Relaxed structures: ZrAuF6

In ZrAuF6, every F atom was replaced by Cl or Br. Each began in the structure of ZrAuF6, and the atoms and the lattice relaxed within its symmetry.

ZrAuF6 (P-1), relaxed in rVV10:
{"group": "P-1", "cell": {"a": 4.98, "b": 5.291, "c": 5.834, "alpha": 72.27, "beta": 67.67, "gamma": 61.99}, "sites": [["Au", "1a", 0, 0, 0], ["F", "2i", 0.0923, 0.4731, 0.7163], ["F", "2i", 0.2741, 0.8499, 0.264], ["F", "2i", 0.4207, 0.7819, 0.723], ["Zr", "1h", 0.5, 0.5, 0.5]]}

ZrAuF6 (P-1), relaxed in r2SCAN+rVV10+SOC:
{"group": "P-1", "cell": {"a": 4.891, "b": 5.096, "c": 5.769, "alpha": 74.23, "beta": 69.29, "gamma": 62.73}, "sites": [["Au", "1a", 0, 0, 0], ["F", "2i", 0.0957, 0.4758, 0.7154], ["F", "2i", 0.2701, 0.8439, 0.2647], ["F", "2i", 0.418, 0.7975, 0.7211], ["Zr", "1h", 0.5, 0.5, 0.5]]}

ZrAuF6 (P-1), relaxed in HSE06+D3(BJ):
{"group": "P-1", "cell": {"a": 5.034, "b": 5.291, "c": 5.773, "alpha": 87.37, "beta": 67.52, "gamma": 62.67}, "sites": [["Au", "1a", 0, 0, 0], ["F", "2i", 0.1066, 0.1613, 0.2636], ["F", "2i", 0.1813, 0.2221, 0.7255], ["F", "2i", 0.4291, 0.462, 0.2861], ["Zr", "1g", 0, 0.5, 0.5]]}

ZrAuCl6 (P-1), relaxed in rVV10:
{"group": "P-1", "cell": {"a": 6.059, "b": 6.41, "c": 6.657, "alpha": 115.88, "beta": 90.06, "gamma": 116.17}, "sites": [["Au", "1a", 0, 0, 0], ["Cl", "2i", 0.0824, 0.82, 0.2373], ["Cl", "2i", 0.2455, 0.818, 0.745], ["Cl", "2i", 0.4701, 0.5685, 0.2786], ["Zr", "1f", 0.5, 0, 0.5]]}

ZrAuCl6 (P-1), relaxed in HSE06+D3(BJ):
{"group": "P-1", "cell": {"a": 5.945, "b": 6.387, "c": 6.569, "alpha": 115.85, "beta": 90.02, "gamma": 115.72}, "sites": [["Au", "1a", 0, 0, 0], ["Cl", "2i", 0.0867, 0.8255, 0.2339], ["Cl", "2i", 0.241, 0.8225, 0.7449], ["Cl", "2i", 0.4714, 0.5749, 0.2824], ["Zr", "1f", 0.5, 0, 0.5]]}

ZrAuBr6 (P-1), relaxed in rVV10:
{"group": "P-1", "cell": {"a": 6.423, "b": 6.771, "c": 7.025, "alpha": 116.02, "beta": 90.06, "gamma": 116.24}, "sites": [["Au", "1a", 0, 0, 0], ["Br", "2i", 0.0778, 0.8169, 0.2383], ["Br", "2i", 0.2455, 0.8138, 0.7454], ["Br", "2i", 0.4653, 0.5608, 0.2746], ["Zr", "1f", 0.5, 0, 0.5]]}

ZrAuBr6 (P-1), relaxed in r2SCAN+rVV10+SOC:
{"group": "P-1", "cell": {"a": 6.331, "b": 6.761, "c": 6.962, "alpha": 115.89, "beta": 90.04, "gamma": 116.16}, "sites": [["Au", "1a", 0, 0, 0], ["Br", "2i", 0.0808, 0.824, 0.2362], ["Br", "2i", 0.2412, 0.8198, 0.7467], ["Br", "2i", 0.4609, 0.5641, 0.2772], ["Zr", "1f", 0.5, 0, 0.5]]}

ZrAuBr6 (P-1), relaxed in HSE06+D3(BJ):
{"group": "P-1", "cell": {"a": 6.266, "b": 6.699, "c": 6.895, "alpha": 116.0, "beta": 90.02, "gamma": 115.87}, "sites": [["Au", "1a", 0, 0, 0], ["Br", "2i", 0.0796, 0.8204, 0.2354], ["Br", "2i", 0.2416, 0.8168, 0.7461], ["Br", "2i", 0.466, 0.5656, 0.2779], ["Zr", "1f", 0.5, 0, 0.5]]}
